Relaxed structures: Ti5Te4

Films of Ti5Te4 with (110) faces were cut to different thicknesses. Each has the bulk's composition, and bare surfaces. The in-plane lattice was held at the bulk's, and all atoms relaxed.

The (110) surface of Ti5Te4 (I4/m), 7.1 Å film, relaxed in r2SCAN:
9
Lattice="7.4472 -0.0296 0 -0.9344 3.6413 0 0 0 17.8103" pbc="T T F"
Te 1.067 2.214 6.472
Ti 6.147 3.518 7.073
Te 4.649 1.193 7.255
Ti 2.295 0.589 8.474
Ti -0.467 1.821 8.905
Ti 4.217 3.023 9.336
Te 1.864 2.419 10.555
Ti 0.365 0.094 10.737
Te 5.446 1.397 11.338

The (110) surface of Ti5Te4 (I4/m), 7.1 Å film, relaxed in PBEsol:
9
Lattice="7.3588 0 0 -0.9092 3.5433 0 0 0 17.8103" pbc="T T F"
Te 1.093 2.169 6.488
Ti 6.083 3.449 7.024
Te 4.579 1.175 7.244
Ti 2.258 0.58 8.486
Ti -0.455 1.772 8.905
Ti 4.191 2.964 9.324
Te 1.87 2.368 10.566
Ti 0.366 0.094 10.786
Te 5.356 1.374 11.322

The (110) surface of Ti5Te4 (I4/m), 14.3 Å film, relaxed in r2SCAN:
18
Lattice="7.4472 -0.0296 0 -0.9344 3.6413 0 0 0 24.9381" pbc="T T F"
Te 1.148 2.235 6.442
Ti 6.233 3.54 7.02
Te 4.754 1.22 7.221
Ti 2.364 0.607 8.405
Ti -0.358 1.849 8.921
Ti 4.402 3.07 9.292
Te 1.991 2.451 10.453
Ti 0.53 0.136 11.009
Te 5.52 1.416 11.292
Te 1.46 0.375 13.646
Ti 6.45 1.655 13.929
Te 4.055 2.981 14.485
Ti 1.644 2.362 15.646
Ti 6.404 3.584 16.017
Ti 4.616 1.184 16.533
Te 2.226 0.571 17.717
Ti -0.187 1.893 17.918
Te 4.898 3.197 18.496

The (110) surface of Ti5Te4 (I4/m), 14.3 Å film, relaxed in PBEsol:
18
Lattice="7.3588 0 0 -0.9092 3.5433 0 0 0 24.9381" pbc="T T F"
Te 1.11 2.173 6.494
Ti 6.104 3.454 7.015
Te 4.616 1.185 7.244
Ti 2.266 0.581 8.46
Ti -0.41 1.783 8.944
Ti 4.297 2.991 9.317
Te 1.919 2.381 10.514
Ti 0.46 0.118 11.106
Te 5.373 1.379 11.304
Te 1.532 0.393 13.634
Ti 6.444 1.654 13.832
Te 4.076 2.934 14.424
Ti 1.698 2.324 15.621
Ti 6.405 3.532 15.994
Ti 4.638 1.19 16.478
Te 2.288 0.587 17.694
Ti -0.109 1.86 17.923
Te 4.885 3.142 18.444

The (110) surface of Ti5Te4 (I4/m), 21.4 Å film, relaxed in r2SCAN:
27
Lattice="7.4472 -0.0296 0 -0.9344 3.6413 0 0 0 32.066" pbc="T T F"
Te 1.087 2.219 6.399
Ti 6.17 3.524 6.97
Te 4.695 1.205 7.187
Ti 2.294 0.589 8.356
Ti -0.41 1.835 8.881
Ti 4.371 3.062 9.258
Te 1.943 2.439 10.406
Ti 0.484 0.124 11.011
Te 5.482 1.407 11.257
Te 1.521 0.39 13.597
Ti 6.521 1.673 13.83
Te 4.156 3.007 14.464
Ti 1.687 2.373 15.568
Ti 0 0 16.033
Ti 4.826 1.238 16.498
Te 2.356 0.605 17.602
Ti -0.009 1.938 18.236
Te 4.992 3.221 18.469
Te 1.031 2.205 20.809
Ti 6.029 3.488 21.055
Te 4.57 1.173 21.66
Ti 2.142 0.55 22.808
Ti 6.922 1.776 23.185
Ti 4.219 3.023 23.71
Te 1.818 2.407 24.879
Ti 0.343 0.088 25.096
Te 5.426 1.392 25.667

The (110) surface of Ti5Te4 (I4/m), 21.4 Å film, relaxed in PBEsol:
27
Lattice="7.3588 0 0 -0.9092 3.5433 0 0 0 32.066" pbc="T T F"
Te 1.106 2.172 6.493
Ti 6.098 3.453 7.011
Te 4.612 1.184 7.242
Ti 2.259 0.58 8.456
Ti -0.414 1.782 8.944
Ti 4.296 2.991 9.314
Te 1.913 2.379 10.513
Ti 0.454 0.116 11.119
Te 5.371 1.378 11.3
Te 1.556 0.399 13.628
Ti 6.474 1.661 13.804
Te 4.122 2.946 14.43
Ti 1.706 2.326 15.591
Ti 0 0 16.033
Ti 4.743 1.217 16.475
Te 2.328 0.597 17.635
Ti -0.024 1.882 18.262
Te 4.894 3.144 18.438
Te 1.079 2.165 20.766
Ti 5.996 3.427 20.947
Te 4.536 1.164 21.553
Ti 2.154 0.553 22.752
Ti 6.864 1.761 23.122
Ti 4.191 2.964 23.61
Te 1.837 2.36 24.824
Ti 0.351 0.09 25.055
Te 5.343 1.371 25.573
